Relaxed structures: In3AlP3As

In In3AlP3As, every P atom was replaced by N or Sb. Each began in the structure of In3AlP3As, and the atoms and the lattice relaxed within its symmetry.

In3AlP3As (Cm), relaxed in HSE06:
{"group": "Cm", "cell": {"a": 8.268, "b": 8.254, "c": 7.138, "beta": 125.22}, "sites": [["Al", "2a", 0.0086, 0, 0.0053], ["As", "2a", 0.1442, 0.5, 0.761], ["In", "2a", 0.4958, 0, 0.0024], ["In", "4b", 0.4972, 0.2551, 0.4958], ["P", "2a", 0.1173, 0, 0.7609], ["P", "4b", 0.1198, 0.2372, 0.2394]]}

In3AlN3As (Cm), relaxed in HSE06:
{"group": "Cm", "cell": {"a": 7.372, "b": 7.223, "c": 6.06, "beta": 125.05}, "sites": [["Al", "2a", 0.0533, 0, 0.0357], ["As", "2a", 0.157, 0.5, 0.7661], ["In", "2a", 0.4753, 0, 0.0135], ["In", "4b", 0.4791, 0.2797, 0.4719], ["N", "2a", 0.1171, 0, 0.7749], ["N", "4b", 0.1196, 0.2282, 0.233]]}

In3AlN3As (Cm), relaxed in PBEsol:
{"group": "Cm", "cell": {"a": 7.377, "b": 7.225, "c": 6.061, "beta": 125.13}, "sites": [["Al", "2a", 0.0542, 0, 0.0366], ["As", "2a", 0.1572, 0.5, 0.7662], ["In", "2a", 0.4756, 0, 0.0138], ["In", "4b", 0.4788, 0.2803, 0.4715], ["N", "2a", 0.1171, 0, 0.7753], ["N", "4b", 0.1191, 0.2285, 0.2326]]}

In3AlSb3As (Cm), relaxed in HSE06:
{"group": "Cm", "cell": {"a": 8.951, "b": 8.971, "c": 7.73, "beta": 125.12}, "sites": [["Al", "2a", 0.0073, 0, 0.9887], ["As", "2a", 0.1192, 0, 0.7589], ["In", "2a", 0.4857, 0, 0.9945], ["In", "4b", 0.0031, 0.2389, 0.5086], ["Sb", "2a", 0.1401, 0.5, 0.7587], ["Sb", "4b", 0.1207, 0.2384, 0.241]]}
